Relaxed structures: HfZrTi2O8

In HfZrTi2O8, every Ti atom was replaced by Si, Ge or Nb. Each began in the structure of HfZrTi2O8, and the atoms and the lattice relaxed within its symmetry.

HfZrTi2O8 (Pmm2), unstable to distortion according to a learned potential, relaxed in PBE+D3(BJ) (VASP):
{"group": "Pmm2", "cell": {"a": 3.47, "b": 3.51, "c": 10.357}, "sites": [["Hf", "1a", 0, 0, 0.5051], ["O", "1b", 0, 0.5, 0.0808], ["O", "1b", 0, 0.5, 0.3465], ["O", "1b", 0, 0.5, 0.6002], ["O", "1b", 0, 0.5, 0.8375], ["O", "1c", 0.5, 0, 0.149], ["O", "1c", 0.5, 0, 0.4066], ["O", "1c", 0.5, 0, 0.6678], ["O", "1c", 0.5, 0, 0.9115], ["Ti", "1a", 0, 0, 0.9962], ["Ti", "1d", 0.5, 0.5, 0.7528], ["Zr", "1d", 0.5, 0.5, 0.2459]]}

HfZrSi2O8 (Pmm2), unstable to distortion according to a learned potential, relaxed in PBE+D3(BJ) (VASP):
{"group": "Pmm2", "cell": {"a": 3.012, "b": 3.629, "c": 12.122}, "sites": [["Hf", "1a", 0, 0, 0.5374], ["O", "1b", 0, 0.5, 0.0617], ["O", "1b", 0, 0.5, 0.3138], ["O", "1b", 0, 0.5, 0.6053], ["O", "1b", 0, 0.5, 0.8036], ["O", "1c", 0.5, 0, 0.1434], ["O", "1c", 0.5, 0, 0.4393], ["O", "1c", 0.5, 0, 0.6868], ["O", "1c", 0.5, 0, 0.9451], ["Si", "1a", 0, 0, 0.0141], ["Si", "1d", 0.5, 0.5, 0.7351], ["Zr", "1d", 0.5, 0.5, 0.2145]]}

HfZrGe2O8 (Pmm2), unstable to distortion according to a learned potential, relaxed in PBE+D3(BJ) (VASP):
{"group": "Pmm2", "cell": {"a": 3.39, "b": 3.493, "c": 10.811}, "sites": [["Ge", "1a", 0, 0, 0.0008], ["Ge", "1d", 0.5, 0.5, 0.7476], ["Hf", "1a", 0, 0, 0.5036], ["O", "1b", 0, 0.5, 0.0772], ["O", "1b", 0, 0.5, 0.3446], ["O", "1b", 0, 0.5, 0.592], ["O", "1b", 0, 0.5, 0.8277], ["O", "1c", 0.5, 0, 0.1575], ["O", "1c", 0.5, 0, 0.4088], ["O", "1c", 0.5, 0, 0.6711], ["O", "1c", 0.5, 0, 0.9212], ["Zr", "1d", 0.5, 0.5, 0.2478]]}

HfZrNb2O8 (Pmm2), relaxed in PBE+D3(BJ) (VASP):
{"group": "Pmm2", "cell": {"a": 3.562, "b": 3.565, "c": 10.228}, "sites": [["Hf", "1a", 0, 0, 0.5026], ["Nb", "1a", 0, 0, 0.9984], ["Nb", "1d", 0.5, 0.5, 0.7511], ["O", "1b", 0, 0.5, 0.0947], ["O", "1b", 0, 0.5, 0.3511], ["O", "1b", 0, 0.5, 0.6037], ["O", "1b", 0, 0.5, 0.849], ["O", "1c", 0.5, 0, 0.1452], ["O", "1c", 0.5, 0, 0.4018], ["O", "1c", 0.5, 0, 0.6543], ["O", "1c", 0.5, 0, 0.9001], ["Zr", "1d", 0.5, 0.5, 0.2481]]}

HfZrSi2O8 (Pmm2), held on the lattice of HfZrTi2O8, relaxed in PBE+D3(BJ) (VASP):
{"group": "Pmm2", "cell": {"a": 3.47, "b": 3.51, "c": 10.356}, "sites": [["Hf", "1a", 0, 0, 0.5052], ["O", "1b", 0, 0.5, 0.0665], ["O", "1b", 0, 0.5, 0.343], ["O", "1b", 0, 0.5, 0.5959], ["O", "1b", 0, 0.5, 0.8257], ["O", "1c", 0.5, 0, 0.1539], ["O", "1c", 0.5, 0, 0.4106], ["O", "1c", 0.5, 0, 0.6821], ["O", "1c", 0.5, 0, 0.9237], ["Si", "1a", 0, 0, 0.9943], ["Si", "1d", 0.5, 0.5, 0.7534], ["Zr", "1d", 0.5, 0.5, 0.2457]]}
